Crystal record: Sn3N2P2 (Pm)

This crystal was built from Ge3N2P2 (Pm; itself made from Si3N4 by substitution) by replacing Ge by Sn.

Structure relaxed by PBE in the program VASP. Relaxed separately: the machine-learned potential MACE-MPA-0.

Computing times, on virtual CPUs of a shared server
Method | k-points | One run
PBE (VASP) | 5×10×4 | 3.1 min on 8 CPUs
MACE-MPA-0 | n/a | under 1 s on 1 CPU
One run is the wall time to compute the 14-atom cell from scratch, at fixed geometry with those k-points, plus any analysis of its bands, orbitals and charges, which differs between methods.

The density of states is a broadened average over interpolated bands, and can be 20% or more from the value at the Fermi level itself. The formation energy's elemental references include orthorhombic P.

The crystal is monoclinic (Pm). Its primitive cell in POSCAR format:
Sn3N2P2
1.0
0 7.9055 -0.1205
3.6293 0 0
0 -5.3873 -10.0655
N P Sn
4 4 6
Direct
0.3923 0 0.6895
0.0057 0 0.6211
0.7594 0.5 0.7052
0.0068 0.5 0.4227
0.5269 0.5 0.3452
0.3332 0.5 0.9724
0.3334 0 0.3185
0.8382 0 0.0095
0.2548 0 0.8065
0.0949 0.5 0.077
0.8501 0.5 0.5604
0.1686 0 0.4965
0.6832 0 0.7594
0.7524 0.5 0.2161

Property | Method and value
Formation energy (eV/atom) | PBE gives 0.297, MACE-MPA-0 gives 0.254
Volume per atom (Å³) | PBE gives 20.80, MACE-MPA-0 gives 20.65
Density of states within 0.4 eV of E_F (states/eV per atom) | PBE gives 0.18

It has no band gap in PBE.

At 0 K, MACE-MPA-0 finds it unstable, with imaginary vibration at the zone centre (down to 34i cm⁻¹). In PBE it is unstable against its elements.